Relaxed structures: Ba6PdAu2Ag

One point defect at a time was put into Ba6PdAu2Ag: Ba vacancy (site 2 of 2); Pd-on-Au antisite (7-fold site); Pd interstitial. The perfect cell has 30 atoms. Its lattice was held, and the atoms relaxed.

Ba6PdAu2Ag (R3), relaxed in r2SCAN:
{"group": "R3", "cell": {"a": 8.134, "c": 22.921}, "sites": [["Ag", "3a", 0, 0, 0.58], ["Au", "3a", 0, 0, 0.2522], ["Au", "3a", 0, 0, 0.7467], ["Ba", "9b", 0.008, 0.3408, 0.6667], ["Ba", "9b", 0.0193, 0.6727, 0.8283], ["Pd", "3a", 0, 0, 0.0788]]}

Ba6PdAu2Ag (R3), relaxed in PBEsol:
{"group": "R3", "cell": {"a": 7.973, "c": 22.253}, "sites": [["Ag", "3a", 0, 0, 0.4125], ["Au", "3a", 0, 0, 0.26], ["Au", "3a", 0, 0, 0.7528], ["Ba", "9b", 0.0036, 0.661, 0.5052], ["Ba", "9b", 0.0182, 0.3403, 0.6667], ["Pd", "3a", 0, 0, 0.9162]]}

A neutral Ba vacancy (site 2 of 2) in Ba6PdAu2Ag (R3), 30-atom cell, relaxed in r2SCAN:
29
Lattice="-8.134 0 0 -4.067 -7.0442 0 0 0 22.9214" pbc="T T T"
Ba -5.521 -4.871 0.059
Ba -9.516 -2.446 0.063
Ba -5.537 -0.077 0.06
Pd -0.069 -0.115 1.857
Au -8.203 -4.81 2.002
Ba -10.961 -4.978 3.834
Ba -6.949 -2.33 3.833
Ba -2.59 -0.061 3.856
Ag -4.116 -2.446 5.779
Au -8.155 -0.132 6.014
Ba -9.514 -2.593 7.846
Ba -5.442 -4.781 7.872
Ba -5.386 -0.063 7.906
Pd -8.161 -4.822 9.724
Au -4.033 -2.532 9.776
Ag -10.157 -3.72 11.332
Ba -6.853 -2.574 11.41
Ba -2.845 -0.047 11.439
Au -8.332 -4.81 13.235
Ba -5.524 -4.746 15.222
Ba -1.549 -2.509 15.168
Ba -5.506 -0.103 15.284
Pd -4.178 -2.465 16.979
Au -0.131 -0.121 17.061
Ba -6.729 -2.402 18.945
Ba -2.841 -0.291 18.948
Ba -2.955 -4.708 18.955
Ag -8.225 -4.812 20.866
Au -4.163 -2.469 21.114

A neutral Ba vacancy (site 2 of 2) in Ba6PdAu2Ag (R3), 30-atom cell, relaxed in PBEsol:
29
Lattice="-7.9725 0 0 -3.9863 -6.9044 0 0 0 22.2527" pbc="T T T"
Ba -5.406 -4.781 0.079
Ba -9.328 -2.375 0.081
Ba -5.448 -0.067 0.085
Pd -0.067 -0.092 1.908
Au -8.042 -4.693 1.972
Ba -2.785 -4.753 3.785
Ba -6.705 -2.28 3.754
Ba -2.6 -0.091 3.796
Au -7.985 -0.098 5.766
Ag -4.036 -2.302 6.075
Ba -9.084 -2.523 7.631
Ba -5.434 -4.806 7.654
Ba -9.428 -6.711 7.813
Au -3.942 -2.374 9.071
Pd -7.968 -4.711 9.7
Ag -2.23 -3.643 10.904
Ba -6.447 -2.554 11.11
Ba -2.596 -0.193 11.073
Au -8.217 -4.771 12.592
Ba -5.472 -4.714 14.737
Ba -1.532 -2.547 14.655
Ba -5.407 -0.116 14.736
Pd -4.124 -2.451 16.432
Au -0.144 -0.167 16.5
Ba -2.911 -4.648 18.378
Ba -6.612 -2.375 18.371
Ba -2.807 -0.307 18.361
Ag -8.073 -4.727 20.276
Au -4.092 -2.422 20.495

A neutral Pd-on-Au antisite (7-fold site) in Ba6PdAu2Ag (R3), 30-atom cell, relaxed in r2SCAN:
30
Lattice="-8.134 0 0 -4.067 -7.0442 0 0 0 22.9214" pbc="T T T"
Au -8.134 -4.696 1.823
Pd 0 0 1.771
Ba -6.631 -6.996 3.692
Ba -10.877 -4.847 3.692
Ba -6.893 -2.245 3.692
Ag -4.067 -2.348 5.621
Au 0 0 5.797
Ba -9.445 -7.005 7.651
Ba -5.479 -4.677 7.651
Ba -9.478 -2.407 7.651
Pd -8.134 -4.696 9.449
Au -4.067 -2.348 9.519
Ba -6.889 -6.937 11.375
Ba -10.697 -4.654 11.375
Ba -6.816 -2.498 11.375
Ag 0 0 13.306
Au -8.134 -4.696 13.476
Ba -5.364 -4.695 15.341
Ba -1.386 -2.298 15.341
Ba -5.451 -0.052 15.341
Pd -4.067 -2.348 17.128
Pd 0 0 17.083
Ba -2.849 -4.673 18.944
Ba -6.69 -2.24 18.944
Ba -2.662 -0.131 18.944
Ag -8.134 -4.696 20.88
Au -4.067 -2.348 20.995
Ba -5.398 -4.735 22.897
Ba -1.334 -2.307 22.897
Ba -5.469 -0.002 22.897

A neutral Pd-on-Au antisite (7-fold site) in Ba6PdAu2Ag (R3), 30-atom cell, relaxed in PBEsol:
30
Lattice="-7.9725 0 0 -3.9863 -6.9044 0 0 0 22.2527" pbc="T T T"
Au -7.973 -4.603 1.428
Pd 0 0 1.744
Ba -6.545 -6.791 3.525
Ba -10.581 -4.745 3.525
Ba -6.792 -2.273 3.525
Ag -3.986 -2.301 5.402
Au 0 0 5.552
Ba -9.261 -6.867 7.421
Ba -5.368 -4.587 7.421
Ba -9.289 -2.355 7.421
Pd -7.973 -4.603 9.234
Au -3.986 -2.301 9.27
Ba -6.678 -6.81 11.09
Ba -10.531 -4.62 11.09
Ba -6.708 -2.378 11.09
Au -7.973 -4.603 13.072
Ag 0 0 13.275
Ba -5.304 -4.447 14.952
Ba -1.47 -2.37 14.952
Ba -5.185 -0.088 14.952
Pd 0 0 16.315
Pd -3.986 -2.301 17.007
Ba -6.523 -6.843 18.39
Ba -10.637 -4.738 18.39
Ba -6.758 -2.228 18.39
Au -3.986 -2.301 20.035
Ag -7.973 -4.603 20.605
Ba -5.113 -4.599 22.163
Ba -1.433 -2.128 22.163
Ba -5.413 -0.177 22.163

A neutral Pd interstitial in Ba6PdAu2Ag (R3), 30-atom cell, relaxed in r2SCAN:
31
Lattice="-8.134 0 0 -4.067 -7.0442 0 0 0 22.9214" pbc="T T T"
Ba -5.203 -4.706 0.122
Ba -1.457 -2.152 0.122
Ba -5.542 -0.185 0.122
Au -8.134 -4.696 1.565
Pd -4.067 -2.348 1.928
Pd 0 0 2.122
Ba -2.703 -4.636 3.656
Ba -6.73 -2.386 3.656
Ba -2.768 -0.023 3.656
Au 0 0 5.49
Ag -4.067 -2.348 5.969
Ba -9.577 -6.88 7.587
Ba -5.522 -4.854 7.587
Ba -9.304 -2.355 7.587
Au -4.067 -2.348 9.169
Pd -8.134 -4.696 9.434
Ba -6.941 -6.998 11.293
Ba -10.724 -4.578 11.293
Ba -6.737 -2.512 11.293
Ag 0 0 13.165
Au -8.134 -4.696 13.393
Ba -5.366 -4.674 15.273
Ba -1.403 -2.31 15.273
Ba -5.432 -0.06 15.273
Pd -4.067 -2.348 17.097
Au 0 0 17.207
Ba -2.742 -4.581 19.011
Ba -6.663 -2.379 19.011
Ba -2.796 -0.084 19.011
Au -4.067 -2.348 21.012
Ag -8.134 -4.696 21.314

A neutral Pd interstitial in Ba6PdAu2Ag (R3), 30-atom cell, relaxed in PBEsol:
31
Lattice="-7.9725 0 0 -3.9863 -6.9044 0 0 0 22.2527" pbc="T T T"
Ba -5.037 -4.6 0.093
Ba -1.47 -2.062 0.093
Ba -5.452 -0.242 0.093
Au -7.973 -4.603 1.423
Pd -3.986 -2.301 1.919
Pd 0 0 2.175
Ba -6.758 -6.889 3.557
Ba -10.559 -4.512 3.557
Ba -6.6 -2.408 3.557
Au 0 0 5.244
Ag -3.986 -2.301 5.839
Ba -9.406 -6.702 7.372
Ba -5.438 -4.795 7.372
Ba -9.073 -2.312 7.372
Au -3.986 -2.301 8.856
Pd -7.973 -4.603 9.293
Ba -2.636 -4.542 10.976
Ba -6.602 -2.35 10.976
Ba -2.72 -0.012 10.976
Au -7.973 -4.603 12.86
Ag 0 0 13.137
Ba -5.348 -4.436 14.831
Ba -1.457 -2.413 14.831
Ba -5.154 -0.055 14.831
Au 0 0 16.396
Pd -3.986 -2.301 16.793
Ba -2.665 -4.615 18.435
Ba -6.651 -2.289 18.435
Ba -2.643 0 18.435
Au -3.986 -2.301 20.209
Ag -7.973 -4.603 20.723
